Magnetic moments of Ca3CdCrO6 (R-3c)

The starting structure is that of Sr3MgRhO6 (R-3c), with Rh replaced by Cr, Mg replaced by Cd, and Sr replaced by Ca.

VASP relaxed the atoms and the lattice in PBE+U, with PBE PAW potentials (O, Ca_pv, Cr_pv, Cd), a 520 eV cutoff, Gaussian smearing of 0.05 eV, U = 3.7 eV on Cr d and 4×4×4 k-points along the computed cell's own vectors. r2SCAN was run once at that geometry, with no U, from the same starting spins. Its potential for Cr has the 3p shell in the core. The spins are collinear and spin–orbit coupling is left out, so no moment has an orbital part. An atom's moment is the part within a sphere round it, so the atoms' moments needn't add up to the cell's. In a test, such moments on V to Ni lay typically 0.2 to 0.4 μB from measured ordered moments. In a test, a search of spin orders like the one below ended with antiparallel spins for three in four known antiferromagnets, and with parallel ones for seven in eight ferromagnets.

Computing times, on virtual CPUs of a shared Intel Xeon server
Method | k-points | Work | Runs | Total CPU time
PBE+U (VASP) | 4×4×4 | 1 cell of 22 atoms, relaxed | 4 | 68 min
r2SCAN (VASP) | 4×4×4 | 1 cell of 22 atoms, fixed geometry | 1 | 45 min
A total includes any relaxation, mostly from another method's geometry, and further runs for band edges, spin states, other properties or references, whose cells and meshes can differ.

The PBE+U formation energy is against the pure elements, each relaxed by the same method but with no U on Cr. It includes the fitted corrections of Wang et al. (2021) that the Materials Project uses: −0.687 eV for each O and −1.999 eV for each Cr. In a test on known compounds, such values lay typically 0.05 eV per atom from measured enthalpies, and over 0.18 in one case of ten. It doesn't show whether the crystal is stable against other compounds.

The crystal is trigonal (R-3c). Its 22-atom cell in extended XYZ format, in Å:
22
Lattice="4.6367 2.677 3.7431 -4.6367 2.677 3.7431 0 -5.354 3.7431" pbc="T T T"
O 1.593 0.234 6.742
O -0.999 1.263 6.742
O -0.594 -1.497 6.742
O -3.043 -2.911 6.359
O 4.043 -1.18 6.359
O -0.999 4.091 6.359
O -1.593 -0.234 4.487
O 0.999 -1.263 4.487
O 0.594 1.497 4.487
O 3.043 2.911 4.871
O 0.999 -4.091 4.871
O -4.043 1.18 4.871
Ca -2.966 -0.217 6.55
Ca 1.671 -2.46 6.55
Ca -1.295 -2.677 4.679
Ca 2.966 0.217 4.679
Ca -1.671 2.46 4.679
Ca 1.295 2.677 6.55
Cr 0 0 0
Cr 0 0 5.615
Cd 0 0 2.807
Cd 0 0 8.422

Spin moments in μB, in the same order of atoms:
PBE+U: 0.01 0.01 0.01 −0.01 −0.01 −0.01 0.01 0.01 0.01 −0.01 −0.01 −0.01 0.00 0.00 0.00 0.00 0.00 0.00 2.00 −2.00 0.00 0.00
r2SCAN: 0.02 0.02 0.02 −0.02 −0.02 −0.02 0.02 0.02 0.02 −0.02 −0.02 −0.02 0.00 0.00 0.00 0.00 0.00 0.00 2.10 −2.10 0.00 0.00

Property | Method and value
Net spin moment of the 22-atom cell | PBE+U gives 0.00 μB, r2SCAN gives 0.00 μB
Formation energy | PBE+U gives −2.621 eV/atom
Volume | PBE+U gives 12.67 Å³ per atom

In PBE+U the state given has antiparallel spins that cancel, and a gap at the computed k-points. Its spins started with sizes of 4 μB on Cr. The crystal was first relaxed from a start with parallel spins, and one other pattern of signs was then tried at that geometry. That lay 3 meV per atom of Cr below the first state, so it was relaxed in its turn and is the one given. The first had parallel spins, with a net moment of 4.00 μB for this cell. So small a difference leaves the true order open. The relaxation kept the symmetry of the atoms and their starting spins. Any distortions of under 0.02 Å were then averaged out.